Crystal record: MnCoSi2O6 (C2/c)

The starting structure is that of MnGeO3 (C2/c), with the Mn on one of its sites replaced by Co, and Ge replaced by Si.

VASP relaxed the atoms and the lattice in PBE+U, with PBE PAW potentials (O, Si, Mn_pv, Co), a 520 eV cutoff, Gaussian smearing of 0.05 eV, U = 3.9 eV on Mn d, U = 3.32 eV on Co d and 4×4×5 k-points along the computed cell's own vectors. r2SCAN was run once at that geometry, with no U, from the same starting spins. The spins are collinear and spin–orbit coupling is left out, so no moment has an orbital part. An atom's moment is the part within a sphere round it, so the atoms' moments needn't add up to the cell's. In a test, such moments on V to Ni lay typically 0.2 to 0.4 μB from measured ordered moments. In a test, a search of spin orders like the one below ended with antiparallel spins for three in four known antiferromagnets, and with parallel ones for seven in eight ferromagnets.

Computing times, on virtual CPUs of a shared Intel Xeon server
Method | k-points | Work | Runs | Total CPU time
PBE+U (VASP) | 4×4×5 | 1 cell of 20 atoms, relaxed | 14 | 7.2 h
r2SCAN (VASP) | 4×4×5 | 1 cell of 20 atoms, fixed geometry | 1 | 68 min
A total includes any relaxation, mostly from another method's geometry, and further runs for band edges, spin states, other properties or references, whose cells and meshes can differ.

The atoms moved far, or the cell changed much in shape, as it relaxed. So its bonds may not be those of the starting structure. The PBE+U formation energy is against the pure elements, each relaxed by the same method but with no U on Mn or Co. It includes the fitted corrections of Wang et al. (2021) that the Materials Project uses: −0.687 eV for each O, −1.668 eV for each Mn and −1.638 eV for each Co. In a test on known compounds, such values lay typically 0.05 eV per atom from measured enthalpies, and over 0.18 in one case of ten. It doesn't show whether the crystal is stable against other compounds.

The crystal is monoclinic (C2/c). Its 20-atom cell in POSCAR format:
MnCoSi2O6
1.0
5.1285 -4.5902 -0.4776
5.1285 4.5902 -0.4776
-1.5819 0 5.1992
O Si Mn Co
12 4 2 2
Direct
0.217 0.0283 0.1752
0.9717 0.783 0.3248
0.783 0.9717 0.8248
0.0283 0.217 0.6752
0.6188 0.1399 0.3611
0.8601 0.3812 0.1389
0.3812 0.8601 0.6389
0.1399 0.6188 0.8611
0.3261 0.3667 0.1174
0.6333 0.6739 0.3826
0.6739 0.6333 0.8826
0.3667 0.3261 0.6174
0.381 0.2071 0.3088
0.7929 0.619 0.1912
0.619 0.7929 0.6912
0.2071 0.381 0.8088
0.1021 0.8979 0.75
0.8979 0.1021 0.25
0.7411 0.2589 0.75
0.2589 0.7411 0.25

Spin moments in μB, in the same order of atoms:
PBE+U: −0.03 −0.03 0.03 0.03 0.01 0.01 −0.01 −0.01 −0.02 −0.02 0.02 0.02 0.00 0.00 0.00 0.00 4.64 −4.64 2.73 −2.73
r2SCAN: −0.04 −0.04 0.04 0.04 0.01 0.01 −0.01 −0.01 −0.02 −0.02 0.02 0.02 0.00 0.00 0.00 0.00 4.57 −4.57 2.68 −2.68

Property | Method and value
Net spin moment of the 20-atom cell | PBE+U gives 0.00 μB, r2SCAN gives 0.00 μB
Formation energy | PBE+U gives −2.623 eV/atom
Volume | PBE+U gives 11.89 Å³ per atom

In PBE+U the state given has antiparallel spins that cancel, and a gap at the computed k-points. Its spins started with sizes of 5 μB on Mn and 4 μB on Co. The crystal was first relaxed from a start with parallel spins, and two other patterns of signs were then tried at that geometry. The lower lay 7 meV per atom of Co or Mn below the first state, so it was relaxed in its turn and is the one given. The first had parallel spins, with a net moment of 16.00 μB for this cell. So small a difference leaves the true order open. The relaxation kept the symmetry of the atoms and their starting spins. Any distortions of under 0.02 Å were then averaged out.